Relaxed structures: BiIn2GaSe6

Shear strain was applied to BiIn2GaSe6 between [11-20] and [0001]. The strain is the decrease of the right angle between them, in hundredths of a radian. Only the atoms relaxed in the strained cells.

BiIn2GaSe6 (R3), +1.8% shear strain between [11-20] and [0001], relaxed in PBE (VASP):
10
Lattice="3.4485 -6.284 -2.0238 -0.0568 -6.3156 4.0476 -3.5622 -6.3471 -2.0238" pbc="T T T"
Se -1.164 -7.971 -2.375
Se 1.189 -10.972 -2.124
Ga -0.155 -16.043 0.001
In -0.098 -12.139 0
Se -2.6 -11.042 -0.05
Bi -0.072 -6.752 -0.004
In -0.013 -2.882 0
Se 2.537 -7.94 0.248
Se -1.585 -7.989 2.113
Se 1.109 -11.003 2.19

BiIn2GaSe6 (R3), +3.6% shear strain between [11-20] and [0001], relaxed in PBE (VASP):
10
Lattice="3.3917 -6.2525 -2.0238 -0.1136 -6.3156 4.0476 -3.619 -6.3787 -2.0238" pbc="T T T"
Se -1.243 -7.975 -2.376
Se 1.087 -10.937 -2.113
Ga -0.313 -16.048 0
In -0.195 -12.135 -0.001
Se -2.705 -11.079 -0.05
Bi -0.146 -6.755 -0.006
In -0.024 -2.878 0.001
Se 2.475 -7.912 0.25
Se -1.655 -8.012 2.1
Se 1.014 -11.002 2.194

BiIn2GaSe6 (R3), +5.4% shear strain between [11-20] and [0001], relaxed in PBE (VASP):
10
Lattice="3.3349 -6.2209 -2.0238 -0.1705 -6.3156 4.0476 -3.6758 -6.4103 -2.0238" pbc="T T T"
Se -1.321 -7.979 -2.375
Se 0.986 -10.901 -2.103
Se -2.807 -11.114 -0.051
Ga -0.48 -16.063 -0.001
In -0.291 -12.133 -0.006
Bi -0.22 -6.759 -0.005
In -0.031 -2.868 0.003
Se 2.411 -7.885 0.253
Se -1.723 -8.034 2.087
Se 0.918 -10.999 2.197
